Computed properties of ScTiTaO6 (P42nm)

ScTiTaO6 was built from AlTiTaO6 (P42nm) by replacing Al by Sc.

Method
VASP relaxed the cell in PBE, with PBE PAW potentials (O, Sc_sv, Ti_sv, Ta_pv), a 520 eV cutoff, Gaussian smearing of 0.02 eV. That geometry also served for the hybrid HSE06 (VASP) and local-orbital PBEsol+U (SIESTA; U = 3.5 eV on Ti 3d).

Computing times, on virtual CPUs of a shared server
Method | k-points | One run
PBE (VASP) | 4×4×2 | not given
PBEsol+U (SIESTA) | 4×4×2 | 2.3 min on 4 CPUs
LAK (VASP) | 4×4×2 | not given
HSE06 (VASP) | 3×3×1 | not given
One run is the wall time to compute the 18-atom cell from scratch, at fixed geometry with those k-points, plus any analysis of its bands, orbitals and charges, which differs between methods.

Properties
Band gap (eV): PBE gives 2.29, HSE06 gives 3.77, PBEsol+U gives 2.53
Formation energy (eV/atom): PBE gives −3.128
Volume per atom (Å³): PBE gives 11.64
Harmonic-mean electron mass (m_e): PBE gives 2.030, PBEsol+U gives 1.850
Harmonic-mean hole mass (m_e): PBE gives 2.36, PBEsol+U gives 2.07

In PBE the gap is indirect; the valence edge is mainly O p; the conduction edge is mainly Ti d and Ta d.

Stability
At 0 K, PBE finds it unstable, with imaginary vibration at the zone centre (down to 33i cm⁻¹).

Structure
The crystal is tetragonal (P42nm). Its primitive cell in POSCAR format:
ScTiTaO6
1.0
4.7541 0 0
0 4.7541 0
0 0 9.2679
O Sc Ti Ta
12 2 2 2
Direct
0.1868 0.8132 0.1648
0.2021 0.7979 0.4899
0.1997 0.8003 0.8436
0.8132 0.1868 0.1648
0.7979 0.2021 0.4899
0.8003 0.1997 0.8436
0.3003 0.3003 0.3436
0.3132 0.3132 0.6648
0.2979 0.2979 0.9899
0.6997 0.6997 0.3436
0.6868 0.6868 0.6648
0.7021 0.7021 0.9899
0.5 0.5 0.1688
0 0 0.6688
0.5 0.5 0.5001
0 0 0.0001
0.5 0.5 0.8347
0 0 0.3347